Magnetic moments of EuSn2Si2 (P42mc)

The starting structure is that of BaGe2P2 (P42mc), with Ba replaced by Eu, P replaced by Si, and Ge replaced by Sn.

Method
VASP relaxed the atoms and the lattice in PBE+U, with PBE PAW potentials (Si, Sn_d, Eu), a 520 eV cutoff, Gaussian smearing of 0.1 eV, U = 6 eV on Eu f and 4×4×3 k-points along the computed cell's own vectors. The spins are collinear and spin–orbit coupling is left out, so no moment has an orbital part. An atom's moment is the part within a sphere round it, so the atoms' moments needn't add up to the cell's. In a test, a search of spin orders like the one below ended with antiparallel spins for three in four known antiferromagnets, and with parallel ones for seven in eight ferromagnets.

Computing times, on virtual CPUs of a shared Intel Xeon server
Method | k-points | Work | Runs | Total CPU time
PBE+U (VASP) | 4×4×3 | 1 cell of 20 atoms, relaxed | 13 | 65 h
A total includes any relaxation, mostly from another method's geometry, and further runs for band edges, spin states, other properties or references, whose cells and meshes can differ.

A machine-learned potential finds that the relaxed structure, once disturbed, distorts and gains about 110 meV per atom or more. The atoms moved far, or the cell changed much in shape, as it relaxed. So its bonds may not be those of the starting structure. The PBE+U formation energy is against the pure elements, each relaxed by the same method, and has no fitted corrections. In a test on known compounds, such values lay typically 0.05 eV per atom from measured enthalpies, and over 0.18 in one case of ten. It doesn't show whether the crystal is stable against other compounds.

Structure
The crystal is tetragonal (P42mc). Its 20-atom cell in extended XYZ format, in Å:
20
Lattice="7.1644 0 0 0 7.1644 0 0 0 10.8468" pbc="T T T"
Si 1.21 1.236 8.282
Si 5.954 5.928 8.282
Si 1.236 5.954 2.859
Si 5.928 1.21 2.859
Si 5.954 1.236 8.282
Si 1.236 1.21 2.859
Si 5.928 5.954 2.859
Si 1.21 5.928 8.282
Sn 3.582 1.517 6.858
Sn 5.647 3.582 1.435
Sn 1.517 3.582 1.435
Sn 3.582 5.647 6.858
Sn 3.582 2.069 3.97
Sn 2.069 3.582 9.393
Sn 5.096 3.582 9.393
Sn 3.582 5.096 3.97
Eu 0 3.582 4.841
Eu 3.582 0 10.265
Eu 0 0 5.59
Eu 0 0 0.167

Spin moments in μB, in the same order of atoms:
PBE+U: 0.00 0.00 0.00 0.00 0.00 0.00 0.00 0.00 0.00 0.00 0.00 0.00 0.00 0.00 0.00 0.00 6.78 −6.78 6.75 −6.75

Results
Property | Method and value
Net spin moment of the 20-atom cell | PBE+U gives 0.00 μB
Formation energy | PBE+U gives 0.000 eV/atom
Volume | PBE+U gives 27.84 Å³ per atom

In PBE+U the state given has antiparallel spins that cancel, and no gap or one of under 0.1 eV. Its spins started with sizes of 7 μB on Eu. The crystal was first relaxed from a start with parallel spins, and two other patterns of signs were then tried at that geometry. The lower lay 2 meV per atom of Eu below the first state, so it was relaxed in its turn and is the one given. The first had parallel spins, with a net moment of 28.48 μB for this cell. So small a difference leaves the true order open. The relaxation kept the symmetry of the atoms and their starting spins. Any distortions of under 0.02 Å were then averaged out.